Crystal record: In4NAsSb2 (P3m1)

In4NAsSb2 was derived from Ga4NAsSb2 (P3m1; itself made from GaAs by substitution) by replacing Ga by In.

Method
Structure relaxed by r2SCAN in the program VASP. Relaxed separately: PBEsol (VASP) and the machine-learned potential PET-OMat-S.

Computing times, on virtual CPUs of a shared Intel Xeon server
Method | k-points | One run
r2SCAN (VASP) | 10×10×3 | 5 min on 2 CPUs
PBEsol (VASP) | 10×10×3 | 3.6 min on 1 CPU
OFR2 (VASP) | 10×10×3 | 3.6 min on 2 CPUs
HSE06 (VASP) | 8×8×2 | 12 min on 16 CPUs
PET-OMat-S | n/a | under 1 s on 1 CPU
One run is the wall time to compute the 8-atom cell from scratch, at fixed geometry with those k-points, plus any analysis of its bands, orbitals and charges, which differs between methods. HSE06 (VASP) takes its exact exchange from every second k-point along each axis.

A machine-learned potential finds that this structure, once disturbed, distorts and gains at least 51 meV per atom. The density of states is a broadened average over interpolated bands, and can be 20% or more from the value at the Fermi level itself.

Structure
The crystal is trigonal (P3m1). Its primitive cell in extended XYZ format, in Å:
8
Lattice="4.2664 0 0 -2.1332 3.6948 0 0 0 14.3271" pbc="T T T"
N 0 0 13.421
In 2.133 1.232 7.176
In 0 0 3.62
In 2.133 1.232 13.863
In 0 0 11.272
As 0 0 6.259
Sb 2.133 1.232 2.411
Sb 2.133 1.232 10.003

Properties
Property | r2SCAN | PBEsol | PET-OMat-S
Formation energy (eV/atom) | 0.022 | 0.152 | 0.127
Volume per atom (Å³) | 28.23 | 27.76 | 29.37
Bulk modulus (GPa) | n/a | n/a | 42
Density of states at E_F (states/eV per atom) | 0.18 | 0.22 | n/a

It has no band gap in r2SCAN. It has none in HSE06 either.

Stability
At 0 K, PET-OMat-S finds it unstable, with imaginary vibration in a supercell of 32 atoms (down to 36i cm⁻¹). In r2SCAN it is unstable against its elements.